Relaxed structures: V2CN

Biaxial strain was applied to V2CN in the (110) plane. Positive strain is tensile. Indices refer to the conventional cell of the ordered crystal (P4/mmm). On the cubic axes of the simpler crystal in which C and N aren't told apart, (110) is of the type {100}. The atoms and the rest of the lattice relaxed, so that the only stress is the imposed one.

V2CN (P4/mmm), relaxed in PBE+D2 (Quantum ESPRESSO):
{"group": "P4/mmm", "cell": {"a": 2.914, "c": 4.124}, "sites": [["C", "1b", 0, 0, 0.5], ["N", "1c", 0.5, 0.5, 0], ["V", "1a", 0, 0, 0], ["V", "1d", 0.5, 0.5, 0.5]]}

V2CN (P4/mmm), relaxed in LDA (SIESTA):
{"group": "P4/mmm", "cell": {"a": 2.881, "c": 4.083}, "sites": [["C", "1b", 0, 0, 0.5], ["N", "1c", 0.5, 0.5, 0], ["V", "1a", 0, 0, 0], ["V", "1d", 0.5, 0.5, 0.5]]}

V2CN (P4/mmm), -0.8% biaxial strain in the (110) plane, relaxed in PBE (VASP):
{"group": "Cmmm", "cell": {"a": 4.104, "b": 4.152, "c": 4.107}, "sites": [["C", "2d", 0, 0, 0.5], ["N", "2b", 0, 0.5, 0], ["V", "2a", 0, 0, 0], ["V", "2c", 0, 0.5, 0.5]]}

V2CN (P4/mmm), -0.8% biaxial strain in the (110) plane, relaxed in PBE+D2 (Quantum ESPRESSO):
{"group": "Cmmm", "cell": {"a": 4.089, "b": 4.136, "c": 4.091}, "sites": [["C", "2d", 0, 0, 0.5], ["N", "2b", 0, 0.5, 0], ["V", "2a", 0, 0, 0], ["V", "2c", 0, 0.5, 0.5]]}

V2CN (P4/mmm), -0.8% biaxial strain in the (110) plane, relaxed in r2SCAN (VASP):
{"group": "Cmmm", "cell": {"a": 4.092, "b": 4.14, "c": 4.095}, "sites": [["C", "2d", 0, 0, 0.5], ["N", "2b", 0, 0.5, 0], ["V", "2a", 0, 0, 0], ["V", "2c", 0, 0.5, 0.5]]}

V2CN (P4/mmm), -0.8% biaxial strain in the (110) plane, relaxed in LDA (SIESTA):
{"group": "Cmmm", "cell": {"a": 4.042, "b": 4.088, "c": 4.05}, "sites": [["C", "2d", 0, 0, 0.5], ["N", "2b", 0, 0.5, 0], ["V", "2a", 0, 0, 0], ["V", "2c", 0, 0.5, 0.5]]}

V2CN (P4/mmm), -1.6% biaxial strain in the (110) plane, relaxed in PBE (VASP):
{"group": "Cmmm", "cell": {"a": 4.071, "b": 4.167, "c": 4.074}, "sites": [["C", "2d", 0, 0, 0.5], ["N", "2b", 0, 0.5, 0], ["V", "2a", 0, 0, 0], ["V", "2c", 0, 0.5, 0.5]]}

V2CN (P4/mmm), -1.6% biaxial strain in the (110) plane, relaxed in PBE+D2 (Quantum ESPRESSO):
{"group": "Cmmm", "cell": {"a": 4.056, "b": 4.15, "c": 4.058}, "sites": [["C", "2d", 0, 0, 0.5], ["N", "2b", 0, 0.5, 0], ["V", "2a", 0, 0, 0], ["V", "2c", 0, 0.5, 0.5]]}

V2CN (P4/mmm), -1.6% biaxial strain in the (110) plane, relaxed in r2SCAN (VASP):
{"group": "Cmmm", "cell": {"a": 4.059, "b": 4.156, "c": 4.062}, "sites": [["C", "2d", 0, 0, 0.5], ["N", "2b", 0, 0.5, 0], ["V", "2a", 0, 0, 0], ["V", "2c", 0, 0.5, 0.5]]}

V2CN (P4/mmm), -1.6% biaxial strain in the (110) plane, relaxed in LDA (SIESTA):
{"group": "Cmmm", "cell": {"a": 4.009, "b": 4.102, "c": 4.017}, "sites": [["C", "2d", 0, 0, 0.5], ["N", "2b", 0, 0.5, 0], ["V", "2a", 0, 0, 0], ["V", "2c", 0, 0.5, 0.5]]}

V2CN (P4/mmm), -2.4% biaxial strain in the (110) plane, relaxed in PBE (VASP):
{"group": "Cmmm", "cell": {"a": 4.037, "b": 4.183, "c": 4.04}, "sites": [["C", "2d", 0, 0, 0.5], ["N", "2b", 0, 0.5, 0], ["V", "2a", 0, 0, 0], ["V", "2c", 0, 0.5, 0.5]]}

V2CN (P4/mmm), -2.4% biaxial strain in the (110) plane, relaxed in PBE+D2 (Quantum ESPRESSO):
{"group": "Cmmm", "cell": {"a": 4.023, "b": 4.165, "c": 4.025}, "sites": [["C", "2d", 0, 0, 0.5], ["N", "2b", 0, 0.5, 0], ["V", "2a", 0, 0, 0], ["V", "2c", 0, 0.5, 0.5]]}

V2CN (P4/mmm), -2.4% biaxial strain in the (110) plane, relaxed in r2SCAN (VASP):
{"group": "Cmmm", "cell": {"a": 4.026, "b": 4.172, "c": 4.029}, "sites": [["C", "2d", 0, 0, 0.5], ["N", "2b", 0, 0.5, 0], ["V", "2a", 0, 0, 0], ["V", "2c", 0, 0.5, 0.5]]}

V2CN (P4/mmm), -2.4% biaxial strain in the (110) plane, relaxed in LDA (SIESTA):
{"group": "Cmmm", "cell": {"a": 3.977, "b": 4.118, "c": 3.985}, "sites": [["C", "2d", 0, 0, 0.5], ["N", "2b", 0, 0.5, 0], ["V", "2a", 0, 0, 0], ["V", "2c", 0, 0.5, 0.5]]}

V2CN (P4/mmm), -2.4% biaxial strain in the (110) plane, other dimensions held, relaxed in PBE (VASP):
{"group": "Cmmm", "cell": {"a": 4.037, "b": 4.137, "c": 4.04}, "sites": [["C", "2d", 0, 0, 0.5], ["N", "2b", 0, 0.5, 0], ["V", "2a", 0, 0, 0], ["V", "2c", 0, 0.5, 0.5]]}

V2CN (P4/mmm), -2.4% biaxial strain in the (110) plane, other dimensions held, relaxed in PBE+D2 (Quantum ESPRESSO):
{"group": "Cmmm", "cell": {"a": 4.023, "b": 4.122, "c": 4.025}, "sites": [["C", "2d", 0, 0, 0.5], ["N", "2b", 0, 0.5, 0], ["V", "2a", 0, 0, 0], ["V", "2c", 0, 0.5, 0.5]]}

V2CN (P4/mmm), -2.4% biaxial strain in the (110) plane, other dimensions held, relaxed in r2SCAN (VASP):
{"group": "Cmmm", "cell": {"a": 4.026, "b": 4.125, "c": 4.029}, "sites": [["C", "2d", 0, 0, 0.5], ["N", "2b", 0, 0.5, 0], ["V", "2a", 0, 0, 0], ["V", "2c", 0, 0.5, 0.5]]}

V2CN (P4/mmm), -2.4% biaxial strain in the (110) plane, other dimensions held, relaxed in LDA (SIESTA):
{"group": "Cmmm", "cell": {"a": 3.977, "b": 4.074, "c": 3.985}, "sites": [["C", "2d", 0, 0, 0.5], ["N", "2b", 0, 0.5, 0], ["V", "2a", 0, 0, 0], ["V", "2c", 0, 0.5, 0.5]]}
